Relaxed structures: ZrTiO4

Films of ZrTiO4 with (100) faces were cut to different thicknesses. Each has the bulk's composition, and bare surfaces. Indices refer to the conventional cell of the ordered crystal (Pmn21). The in-plane lattice was held at the bulk's, and all atoms relaxed.

ZrTiO4 (Pmn21), relaxed in PBEsol (GPAW):
{"group": "Pmn2_1", "cell": {"a": 3.892, "b": 6.233, "c": 9.265}, "sites": [["O", "2a", 0, 0.0058, 0.7573], ["O", "2a", 0, 0.2521, 0.0764], ["O", "2a", 0, 0.4856, 0.7539], ["O", "2a", 0, 0.752, 0.4108], ["Ti", "2a", 0, 0.2475, 0.8631], ["Zr", "2a", 0, 0.7476, 0.6384]]}

The (100) surface of ZrTiO4 (Pmn21), 3.9 Å film, relaxed in PBEsol (GPAW):
12
Lattice="6.2335 0 0 0 9.2648 0 0 0 14.9478" pbc="T T F"
O 4.681 0.511 6.334
O 1.563 4.255 6.253
O 0.027 6.879 6.663
O 3.026 6.922 6.662
Ti 1.54 5.937 6.973
Zr 4.657 7.922 6.994
Ti 4.693 1.305 7.974
Zr 1.577 3.29 7.953
O 6.207 2.247 8.285
O 3.208 2.29 8.286
O 1.553 5.144 8.614
O 4.67 8.887 8.694

The (100) surface of ZrTiO4 (Pmn21), 5.8 Å film, relaxed in PBEsol (GPAW):
18
Lattice="6.2335 0 0 0 9.2648 0 0 0 16.8957" pbc="T T F"
O 3.195 6.735 5.887
O 0.255 7.099 5.903
Ti 1.66 6.33 6.745
Zr 4.768 7.571 6.685
O 1.427 4.54 6.903
O 4.545 0.221 6.984
Ti 4.436 1.29 8.448
O 2.852 2.168 8.448
O 5.85 2.415 8.448
Zr 1.318 3.357 8.448
O 4.93 6.778 8.448
O 1.825 7.016 8.448
O 4.545 0.221 9.912
O 1.427 4.54 9.993
Ti 1.66 6.33 10.15
Zr 4.768 7.571 10.211
O 3.195 6.735 11.009
O 0.255 7.099 10.993

The (100) surface of ZrTiO4 (Pmn21), 7.8 Å film, relaxed in PBEsol (GPAW):
24
Lattice="6.2335 0 0 0 9.2648 0 0 0 18.8435" pbc="T T F"
O 0.05 6.898 6.314
O 3.035 6.917 6.314
O 1.559 4.236 6.402
O 4.678 0.58 6.503
Zr 4.665 7.912 6.702
Ti 1.548 5.987 6.796
Ti 4.678 1.233 8.244
O 3.18 2.257 8.237
O 6.178 2.255 8.237
Zr 1.561 3.364 8.208
O 1.551 5.542 8.577
O 4.667 8.409 8.586
O 4.683 0.909 10.267
O 1.566 3.776 10.257
Ti 1.556 5.865 10.6
O 0.056 6.887 10.607
O 3.053 6.889 10.607
Zr 4.672 7.997 10.636
Ti 4.685 1.355 12.047
Zr 1.569 3.279 12.142
O 1.556 5.212 12.34
O 4.674 8.869 12.442
O 3.199 2.284 12.53
O 6.184 2.266 12.529
